Relaxed structures: Ag3Sb

In Ag3Sb, every Sb atom was replaced by N or In. Each began in the structure of Ag3Sb, and the atoms and the lattice relaxed within its symmetry.

Ag3Sb (Pmm2), relaxed in PBEsol (VASP):
{"group": "Pmm2", "cell": {"a": 3.152, "b": 4.682, "c": 5.103}, "sites": [["Ag", "1b", 0, 0.5, 0.3496], ["Ag", "1c", 0.5, 0, 0.4987], ["Ag", "1d", 0.5, 0.5, 0.8276], ["Sb", "1a", 0, 0, 0.004]]}

Ag3Sb (Pmm2), relaxed in LDA (SIESTA):
{"group": "Pmm2", "cell": {"a": 3.126, "b": 4.669, "c": 5.081}, "sites": [["Ag", "1b", 0, 0.5, 0.3525], ["Ag", "1c", 0.5, 0, 0.4987], ["Ag", "1d", 0.5, 0.5, 0.8255], ["Sb", "1a", 0, 0, 0.0033]]}

Ag3In (Pmm2), relaxed in PBEsol (VASP):
{"group": "Pmm2", "cell": {"a": 3.119, "b": 4.698, "c": 4.861}, "sites": [["Ag", "1b", 0, 0.5, 0.3566], ["Ag", "1c", 0.5, 0, 0.4862], ["Ag", "1d", 0.5, 0.5, 0.852], ["In", "1a", 0, 0, 0.9852]]}

Ag3In (Pmm2), relaxed in LDA (SIESTA):
{"group": "Pmm2", "cell": {"a": 3.097, "b": 4.669, "c": 4.816}, "sites": [["Ag", "1b", 0, 0.5, 0.3602], ["Ag", "1c", 0.5, 0, 0.483], ["Ag", "1d", 0.5, 0.5, 0.8544], ["In", "1a", 0, 0, 0.9823]]}
